Relaxed structures: Sc2PtSn

The outermost plane of Sc on both faces of a (110) film of Sc2PtSn was replaced by Y, Zr or Hf. The film has 16 atoms in its cell. They relaxed, at the in-plane lattice that an earlier step gave it.

A (110) film of Sc2PtSn, about 9 Å thick (on the ordered crystal's own axes), relaxed in PBEsol (VASP):
16
Lattice="7.4446 0 0 0 4.6079 0 0 0 19.9431" pbc="T T F"
Sn 3.722 0 6.35
Sc 1.585 2.304 6.505
Sc 5.859 2.304 6.505
Pt 0 0 6.831
Sn 3.722 2.304 8.736
Sc 1.677 0 8.83
Sc 5.768 0 8.83
Pt 0 2.304 8.868
Pt 0 0 11.075
Sc 1.677 2.304 11.113
Sc 5.768 2.304 11.113
Sn 3.722 0 11.207
Pt 0 2.304 13.112
Sc 1.585 0 13.438
Sc 5.859 0 13.438
Sn 3.722 2.304 13.594

A (110) film of Sc2PtSn, about 9 Å thick (on the ordered crystal's own axes), with Y for the outermost Sc, relaxed in PBEsol (VASP):
16
Lattice="7.4446 0 0 0 4.6079 0 0 0 20.2445" pbc="T T F"
Sn 3.722 0 6.476
Y 1.662 2.304 6.455
Y 5.782 2.304 6.455
Pt 0 0 6.926
Sn 3.722 2.304 8.937
Sc 1.655 0 8.973
Sc 5.79 0 8.973
Pt 0 2.304 9.047
Pt 0 0 11.198
Sn 3.722 0 11.308
Sc 1.655 2.304 11.272
Sc 5.79 2.304 11.272
Pt 0 2.304 13.318
Y 1.662 0 13.789
Y 5.782 0 13.789
Sn 3.722 2.304 13.769

A (110) film of Sc2PtSn, about 9 Å thick (on the ordered crystal's own axes), with Zr for the outermost Sc, relaxed in PBEsol (VASP):
16
Lattice="7.4446 0 0 0 4.6079 0 0 0 20.2445" pbc="T T F"
Sn 3.722 0 6.343
Zr 1.699 2.304 6.752
Zr 5.745 2.304 6.752
Pt 0 0 6.947
Sn 3.722 2.304 8.911
Sc 1.689 0 8.983
Sc 5.756 0 8.983
Pt 0 2.304 8.966
Pt 0 0 11.279
Sn 3.722 0 11.333
Sc 1.689 2.304 11.261
Sc 5.756 2.304 11.261
Pt 0 2.304 13.298
Zr 1.699 0 13.493
Zr 5.745 0 13.493
Sn 3.722 2.304 13.902

A (110) film of Sc2PtSn, about 9 Å thick (on the ordered crystal's own axes), with Hf for the outermost Sc, relaxed in PBEsol (VASP):
16
Lattice="7.4446 0 0 0 4.6079 0 0 0 20.2445" pbc="T T F"
Sn 3.722 0 6.338
Hf 1.651 2.304 6.75
Hf 5.794 2.304 6.75
Pt 0 0 6.877
Pt 0 2.304 8.854
Sn 3.722 2.304 8.913
Sc 1.683 0 8.964
Sc 5.762 0 8.964
Sn 3.722 0 11.331
Sc 1.683 2.304 11.28
Sc 5.762 2.304 11.28
Pt 0 0 11.391
Pt 0 2.304 13.368
Hf 1.651 0 13.495
Hf 5.794 0 13.495
Sn 3.722 2.304 13.907
